Relaxed structures: BiSbSe3

The amount of Cd in strained BiSbSe3 was varied, by putting it in place of one Bi atom in cells of 65, 35 and 20 atoms. In each cell the atoms and the lattice normal to the strained plane relaxed.

BiSbSe3 (R3m), under -0.5% of biaxial strain in the (0001) plane, relaxed in PBE+D3(BJ):
{"group": "R3m", "cell": {"a": 4.065, "c": 28.391}, "sites": [["Bi", "3a", 0, 0, 0.6], ["Sb", "3a", 0, 0, 0.4005], ["Se", "3a", 0, 0, 0.0021], ["Se", "3a", 0, 0, 0.2095], ["Se", "3a", 0, 0, 0.7879]]}

Cd substituting for Bi in BiSbSe3 (R3m), under -0.5% of biaxial strain in the (0001) plane, 7.69% Cd, relaxed in PBE+D3(BJ):
{"group": "R3", "cell": {"a": 14.656, "c": 28.428}, "sites": [["Bi", "9b", 0.0285, 0.5909, 0.6055], ["Bi", "9b", 0.0512, 0.18, 0.2716], ["Bi", "9b", 0.1056, 0.3616, 0.6053], ["Bi", "9b", 0.1798, 0.1279, 0.6052], ["Cd", "3a", 0, 0, 0.9392], ["Sb", "3a", 0, 0, 0.1383], ["Sb", "9b", 0.0266, 0.5889, 0.8046], ["Sb", "9b", 0.0516, 0.1798, 0.4713], ["Sb", "9b", 0.1023, 0.3565, 0.8054], ["Sb", "9b", 0.1786, 0.1285, 0.8055], ["Se", "3a", 0, 0, 0.3282], ["Se", "3a", 0, 0, 0.5361], ["Se", "3a", 0, 0, 0.751], ["Se", "9b", 0.0257, 0.5898, 0.9952], ["Se", "9b", 0.0261, 0.5904, 0.2028], ["Se", "9b", 0.0263, 0.5895, 0.4178], ["Se", "9b", 0.0496, 0.1797, 0.0843], ["Se", "9b", 0.0499, 0.1742, 0.8707], ["Se", "9b", 0.052, 0.1799, 0.6617], ["Se", "9b", 0.1019, 0.3582, 0.9954], ["Se", "9b", 0.1029, 0.3589, 0.2025], ["Se", "9b", 0.1032, 0.36, 0.4178], ["Se", "9b", 0.1761, 0.1259, 0.9927], ["Se", "9b", 0.1789, 0.1281, 0.2027], ["Se", "9b", 0.1795, 0.1281, 0.4175]]}

Cd substituting for Bi in BiSbSe3 (R3m), under -0.5% of biaxial strain in the (0001) plane, 14.3% Cd, relaxed in PBE+D3(BJ):
{"group": "R3", "cell": {"a": 10.755, "c": 28.228}, "sites": [["Bi", "9b", 0.0489, 0.8079, 0.9245], ["Bi", "9b", 0.1433, 0.4258, 0.2579], ["Cd", "3a", 0, 0, 0.2577], ["Sb", "3a", 0, 0, 0.4562], ["Sb", "9b", 0.0475, 0.8095, 0.1235], ["Sb", "9b", 0.1406, 0.4294, 0.4573], ["Se", "3a", 0, 0, 0.0685], ["Se", "3a", 0, 0, 0.6481], ["Se", "3a", 0, 0, 0.8541], ["Se", "9b", 0.046, 0.8129, 0.3118], ["Se", "9b", 0.0463, 0.8092, 0.736], ["Se", "9b", 0.0475, 0.8093, 0.5212], ["Se", "9b", 0.1422, 0.4281, 0.6482], ["Se", "9b", 0.1427, 0.4285, 0.0688], ["Se", "9b", 0.1482, 0.4351, 0.8559]]}

Cd substituting for Bi in BiSbSe3 (R3m), under -0.5% of biaxial strain in the (0001) plane, 25% Cd, relaxed in PBE+D3(BJ):
{"group": "R3m", "cell": {"a": 8.13, "c": 27.904}, "sites": [["Bi", "9b", 0.0017, 0.5009, 0.0984], ["Cd", "3a", 0, 0, 0.0989], ["Sb", "3a", 0, 0, 0.8993], ["Sb", "9b", 0.0043, 0.5022, 0.9006], ["Se", "3a", 0, 0, 0.29], ["Se", "3a", 0, 0, 0.5025], ["Se", "3a", 0, 0, 0.7067], ["Se", "9b", 0.0054, 0.5027, 0.7114], ["Se", "9b", 0.1699, 0.3397, 0.6219], ["Se", "9b", 0.1722, 0.3443, 0.8352]]}
